Relaxed structures: TaNb3P4

The amount of Mo in TaNb3P4 was varied, by putting it in place of one Nb atom (site 1 of 3) in cells of 24 and 16 atoms. In each cell the atoms and the lattice relaxed.

Mo substituting for Nb (site 1 of 3) in TaNb3P4 (Cm), 11.1% Mo, relaxed in PBEsol (GPAW):
24
Lattice="1.8506 -3.315 -6.3451 -4.0104 1.6569 -6.3344 5.8621 4.9732 -0.0104" pbc="T T T"
Nb 0.531 -0.002 -11.889
P 0.972 1.649 -10.044
P 3.664 3.329 -9.275
Ta -0.386 -0.002 -8.715
Nb 2.309 1.656 -7.927
Nb 2.315 4.98 -7.928
P 0.047 -1.66 -6.854
P 0.037 1.664 -6.875
P 2.725 -0.017 -6.069
P -3.135 1.672 -6.059
P 2.741 3.317 -6.085
Nb 4.557 1.66 -5.55
Nb -1.305 -0.001 -5.539
Mo 1.385 -1.659 -4.763
Nb 1.39 1.663 -4.765
Nb 1.388 4.971 -4.762
P -0.877 1.662 -3.699
P 4.995 3.318 -3.723
P 1.815 -0.014 -2.935
P 1.824 3.316 -2.914
Ta 3.634 1.653 -2.395
Ta 3.639 4.978 -2.384
Nb 0.466 1.654 -1.582
P 4.051 3.309 -0.54

Mo substituting for Nb (site 1 of 3) in TaNb3P4 (Cm), 16.7% Mo, relaxed in PBEsol (GPAW):
16
Lattice="-5.8466 1.6562 0.0132 0.0005 6.6264 -0.0011 1.8497 3.3143 -6.339" pbc="T T T"
P -3.127 4.984 -6.052
P -3.122 8.27 -6.052
Nb -1.305 6.619 -5.536
Nb -1.303 9.948 -5.533
Nb 1.387 8.281 -4.759
Mo -4.455 6.629 -4.746
P -0.857 4.969 -3.704
P -0.879 8.285 -3.698
P -4.033 4.984 -2.921
P -4.036 8.269 -2.913
Ta -2.22 3.313 -2.377
Ta -2.223 6.627 -2.374
Nb -5.379 3.315 -1.569
Nb -5.381 6.625 -1.561
P -1.8 1.657 -0.512
P -1.813 4.969 -0.529
